Crystal record: Cd3SnSe3Te (P3m1)

This crystal was derived from Cd3ZnSe3Te (P3m1; itself made from CdSe by substitution) by replacing Zn by Sn.

Structure relaxed by PBEsol in the program VASP. Also run on that structure: the hybrid HSE06 (VASP). Relaxed separately: the machine-learned potential PET-OMAD-S.

Computing times, on virtual CPUs of a shared server
Method | k-points | Work | Runs | Total CPU time
PBEsol (VASP) | 6×6×2 | 6 cells of 8 atoms, relaxed, some with phonons, elastic constants and permittivity | 239 | 9.1 h
r2SCAN (VASP) | 6×6×2 | 6 cells of 8 atoms, relaxed, some with phonons | 144 | 23 h
HSE06 (VASP) | 4×4×1 | 6 cells of 8 atoms, fixed geometry | 7 | 52 min
PET-OMAD-S | n/a | 6 cells of 8 atoms, relaxed, some with phonons and elastic constants | 321 | 1.8 min
This crystal was computed as one of a series. A total includes any relaxation, mostly from another method's geometry, and further runs for band edges, spin states, other properties or references, whose cells and meshes can differ.

A machine-learned potential finds that this structure, once disturbed, distorts and gains at least 32 meV per atom. The HSE06 k-mesh misses a band edge, which was reached by a step of 0.54 eV along the PBEsol bands. Spin-orbit coupling is left out of the properties listed below, though the crystal holds Te.

data_Cd3SnSe3Te
_symmetry_space_group_name_H-M 'P3m1'
_symmetry_Int_Tables_number 156
_cell_length_a 4.325
_cell_length_b 4.325
_cell_length_c 15.458
_cell_angle_alpha 90
_cell_angle_beta 90
_cell_angle_gamma 120
loop_
_atom_site_label
_atom_site_fract_x
_atom_site_fract_y
_atom_site_fract_z
Sn1 0 0 0.4841
Se1 0 0 0.8284
Se2 0.3333 0.6667 0.0543
Se3 0 0 0.2838
Cd1 0.3333 0.6667 0.7765
Cd2 0.3333 0.6667 0.2277
Cd3 0 0 0.0026
Te1 0.3333 0.6667 0.5909

At 0 K, PBEsol finds a vibration that is very soft or unstable.

Band gap (eV): PBEsol gives 0.49, HSE06 gives 1.35
Formation energy (eV/atom): PBEsol gives −0.389, PET-OMAD-S gives −0.401
Volume per atom (Å³): PBEsol gives 31.30, PET-OMAD-S gives 31.23
Harmonic-mean electron mass (m_e): PBEsol gives 0.110
Harmonic-mean hole mass (m_e): PBEsol gives 0.42

In PBEsol the gap is indirect; the valence edge is mainly Se p and Te p; the conduction edge is mainly Cd s and Se s.